Relaxed structures: AlTaCSi

Films of AlTaCSi with (11-20) faces were cut to different thicknesses. Each has the bulk's composition, and bare surfaces. The in-plane lattice was held at the bulk's, and all atoms relaxed.

The (11-20) surface of AlTaCSi (R3m), 4.5 Å film, relaxed in r2SCAN (VASP):
12
Lattice="6.8083 -0.0036 0 -1.3528 5.0849 0 0 0 16.0251" pbc="T T F"
C 4.132 3.846 6.423
Al 5.666 2.564 6.601
Ta 2.484 5.05 6.666
Si 1.308 1.267 6.776
C 4.847 1.321 8.013
Ta 3.194 2.704 8.013
Si 0.748 3.657 8.013
Al 4.948 4.973 8.013
Si 1.308 1.267 9.249
Al 5.666 2.564 9.424
Ta 2.484 5.05 9.359
C 4.132 3.846 9.603

The (11-20) surface of AlTaCSi (R3m), 4.5 Å film, relaxed in PBEsol (VASP):
12
Lattice="6.7963 -0.0003 0 -1.348 5.0666 0 0 0 16.0251" pbc="T T F"
C 4.12 3.841 6.423
Ta 3.864 0.007 6.613
Al 5.636 2.515 6.579
Si 1.358 1.188 6.77
C 4.794 1.32 8.013
Ta 3.15 2.736 8.013
Si 0.732 3.747 8.013
Al 4.929 4.959 8.013
Si 1.358 1.188 9.255
Ta 3.864 0.007 9.412
Al 5.636 2.515 9.446
C 4.12 3.841 9.602

The (11-20) surface of AlTaCSi (R3m), 6.1 Å film, relaxed in r2SCAN (VASP):
16
Lattice="6.8083 -0.0036 0 -1.3528 5.0849 0 0 0 17.5376" pbc="T T F"
Al 5.426 2.549 6.233
C 4.056 3.944 6.438
Ta 3.972 0.213 6.518
Si 0.721 3.52 7.241
Si 1.637 0.772 7.658
C 4.853 1.443 7.962
Ta 3.088 2.844 8.001
Al 4.878 5.037 7.98
Ta 3.764 0.302 9.536
Al 5.554 2.495 9.558
C 4.176 3.986 9.576
Si 0.961 3.314 9.88
Si 1.397 0.977 10.297
Ta 3.295 2.755 11.02
C 4.733 1.402 11.1
Al 6.102 0.006 11.304

The (11-20) surface of AlTaCSi (R3m), 6.1 Å film, relaxed in PBEsol (VASP):
16
Lattice="6.7963 -0.0003 0 -1.348 5.0666 0 0 0 17.5376" pbc="T T F"
Al 5.431 2.53 6.242
C 4.045 3.923 6.428
Ta 3.952 0.211 6.535
Si 0.719 3.501 7.281
Si 1.627 0.803 7.631
C 4.839 1.442 7.965
Ta 3.094 2.84 8.011
Al 4.882 5.015 7.977
Ta 3.768 0.306 9.527
Al 5.556 2.482 9.561
C 4.165 3.975 9.573
Si 0.953 3.336 9.907
Si 1.393 0.968 10.256
Ta 3.278 2.745 11.003
C 4.719 1.39 11.11
Al 4.757 5.063 11.295

The (11-20) surface of AlTaCSi (R3m), 7.6 Å film, relaxed in r2SCAN (VASP):
20
Lattice="6.8083 -0.0036 0 -1.3528 5.0849 0 0 0 19.0502" pbc="T T F"
Al 5.495 2.444 6.276
C 4.103 3.859 6.391
Ta 3.972 0.108 6.508
Si 0.76 3.553 7.349
Si 1.616 0.797 7.409
Ta 3.191 2.773 7.936
Al 4.912 4.986 7.927
C 4.818 1.296 7.962
Ta 3.578 0.004 9.525
Al 5.517 2.314 9.525
Si 1.135 2.399 9.525
C 4.289 3.913 9.525
C 4.818 1.296 11.089
Ta 3.191 2.773 11.114
Al 4.912 4.986 11.123
Si 1.616 0.797 11.641
Si 0.76 3.553 11.701
Ta 3.972 0.108 12.542
C 4.103 3.859 12.659
Al 5.495 2.444 12.774

The (11-20) surface of AlTaCSi (R3m), 7.6 Å film, relaxed in PBEsol (VASP):
20
Lattice="6.7963 -0.0003 0 -1.348 5.0666 0 0 0 19.0502" pbc="T T F"
Al 5.511 2.43 6.326
C 4.103 3.845 6.392
Ta 3.956 0.1 6.53
Si 1.588 0.841 7.314
Si 0.752 3.562 7.439
Al 4.915 4.979 7.94
C 4.79 1.294 7.988
Ta 3.188 2.767 7.951
Ta 3.563 0.044 9.525
Si 1.191 2.193 9.525
Al 5.542 2.344 9.525
C 4.248 3.912 9.525
C 4.79 1.294 11.062
Ta 3.188 2.767 11.1
Al 4.915 4.979 11.11
Si 0.752 3.562 11.611
Si 1.588 0.841 11.736
Ta 3.956 0.1 12.52
Al 5.511 2.43 12.725
C 4.103 3.845 12.658

The (11-20) surface of AlTaCSi (R3m), 9.1 Å film, relaxed in r2SCAN (VASP):
24
Lattice="6.8083 -0.0036 0 -1.3528 5.0849 0 0 0 20.5627" pbc="T T F"
Al 5.526 2.5 6.351
C 4.111 3.871 6.416
Ta 3.995 0.126 6.498
Si 1.567 0.871 7.173
Si 0.76 3.609 7.538
C 4.832 1.347 7.957
Ta 3.145 2.776 7.966
Al 4.931 5.003 7.972
Ta 3.692 0.166 9.479
Al 5.595 2.435 9.521
C 4.163 3.895 9.529
Si 1.303 1.342 9.714
Si 0.627 3.884 10.849
C 4.839 1.353 11.034
Al 4.919 4.977 11.042
Ta 3.016 2.708 11.083
Ta 3.822 0.234 12.597
Al 5.607 2.46 12.591
C 4.156 3.89 12.606
Si 1.437 1.066 13.024
Si 0.891 3.414 13.39
C 4.787 1.328 14.147
Ta 3.318 2.668 14.064
Al 4.85 5.042 14.211

The (11-20) surface of AlTaCSi (R3m), 9.1 Å film, relaxed in PBEsol (VASP):
24
Lattice="6.7963 -0.0003 0 -1.348 5.0666 0 0 0 20.5627" pbc="T T F"
Al 5.546 2.474 6.395
C 4.107 3.843 6.419
Ta 3.964 0.103 6.53
Si 1.528 0.92 7.089
Si 0.752 3.634 7.653
C 4.815 1.332 7.972
Ta 3.144 2.753 7.979
Al 4.934 4.976 7.977
Ta 3.706 0.156 9.488
Al 5.608 2.435 9.515
C 4.15 3.878 9.538
Si 1.306 1.358 9.668
Si 0.632 3.892 10.895
C 4.824 1.345 11.025
Al 4.934 4.968 11.048
Ta 3.032 2.689 11.075
Ta 3.818 0.22 12.584
Al 5.608 2.443 12.585
C 4.141 3.866 12.59
Si 1.426 1.101 12.91
Si 0.854 3.454 13.474
Ta 3.29 2.637 14.033
C 4.781 1.31 14.143
Al 4.872 5.008 14.168
